Relaxed structures: Ag3Cu5O4

A uniaxial stress strained Ag3Cu5O4 along [001]. Positive strain is tensile. Indices refer to the conventional cell of the ordered crystal (Cm). The atoms and the rest of the lattice relaxed, so that the only stress is the imposed one.

Ag3Cu5O4 (Cm), relaxed in PBEsol (VASP):
{"group": "Cm", "cell": {"a": 6.283, "b": 5.975, "c": 9.172, "beta": 100.61}, "sites": [["Ag", "2a", 0.2298, 0, 0.3941], ["Ag", "4b", 0.0194, 0.2513, 0.1137], ["Cu", "2a", 0.2216, 0.5, 0.3932], ["Cu", "2a", 0.2745, 0, 0.8602], ["Cu", "2a", 0.2766, 0.5, 0.8533], ["Cu", "4b", 0.4817, 0.2511, 0.6369], ["O", "2a", 0.0506, 0, 0.9619], ["O", "2a", 0.4703, 0, 0.2618], ["O", "2a", 0.4792, 0.5, 0.5207], ["O", "2a", 0.4954, 0, 0.7535]]}

Ag3Cu5O4 (Cm), -0.8% uniaxial strain along [001], relaxed in PBEsol (VASP):
{"group": "Cm", "cell": {"a": 6.31, "b": 5.995, "c": 9.097, "beta": 100.44}, "sites": [["Ag", "2a", 0.2294, 0, 0.394], ["Ag", "4b", 0.0192, 0.2513, 0.1136], ["Cu", "2a", 0.2216, 0.5, 0.3936], ["Cu", "2a", 0.2746, 0, 0.8601], ["Cu", "2a", 0.2764, 0.5, 0.8532], ["Cu", "4b", 0.4819, 0.2509, 0.6369], ["O", "2a", 0.0498, 0, 0.9612], ["O", "2a", 0.4709, 0, 0.2624], ["O", "2a", 0.4787, 0.5, 0.5207], ["O", "2a", 0.4963, 0, 0.7538]]}

Ag3Cu5O4 (Cm), +0.8% uniaxial strain along [001], relaxed in PBEsol (VASP):
{"group": "Cm", "cell": {"a": 6.254, "b": 5.957, "c": 9.244, "beta": 100.76}, "sites": [["Ag", "2a", 0.23, 0, 0.3941], ["Ag", "4b", 0.0196, 0.2513, 0.1138], ["Cu", "2a", 0.2213, 0.5, 0.3929], ["Cu", "2a", 0.2745, 0, 0.8602], ["Cu", "2a", 0.2769, 0.5, 0.8534], ["Cu", "4b", 0.4814, 0.2513, 0.6369], ["O", "2a", 0.0515, 0, 0.9626], ["O", "2a", 0.4696, 0, 0.2613], ["O", "2a", 0.4794, 0.5, 0.5208], ["O", "2a", 0.4947, 0, 0.7532]]}

Ag3Cu5O4 (Cm), +1.6% uniaxial strain along [001], relaxed in PBEsol (VASP):
{"group": "Cm", "cell": {"a": 6.227, "b": 5.937, "c": 9.318, "beta": 100.9}, "sites": [["Ag", "2a", 0.2304, 0, 0.3942], ["Ag", "4b", 0.02, 0.2514, 0.1139], ["Cu", "2a", 0.2211, 0.5, 0.3926], ["Cu", "2a", 0.2744, 0, 0.8603], ["Cu", "2a", 0.2771, 0.5, 0.8536], ["Cu", "4b", 0.4811, 0.2514, 0.6369], ["O", "2a", 0.0524, 0, 0.9633], ["O", "2a", 0.4689, 0, 0.2608], ["O", "2a", 0.4796, 0.5, 0.5208], ["O", "2a", 0.494, 0, 0.7529]]}

Ag3Cu5O4 (Cm), +1.6% uniaxial strain along [001], other dimensions held, relaxed in PBEsol (VASP):
{"group": "Cm", "cell": {"a": 6.287, "b": 5.975, "c": 9.318, "beta": 100.8}, "sites": [["Ag", "2a", 0.2343, 0, 0.3943], ["Ag", "4b", 0.02, 0.2513, 0.1135], ["Cu", "2a", 0.2266, 0.5, 0.393], ["Cu", "2a", 0.2701, 0, 0.8598], ["Cu", "2a", 0.2722, 0.5, 0.8533], ["Cu", "4b", 0.4806, 0.2513, 0.6371], ["O", "2a", 0.0469, 0, 0.9616], ["O", "2a", 0.4757, 0, 0.2619], ["O", "2a", 0.4828, 0.5, 0.5217], ["O", "2a", 0.4904, 0, 0.753]]}
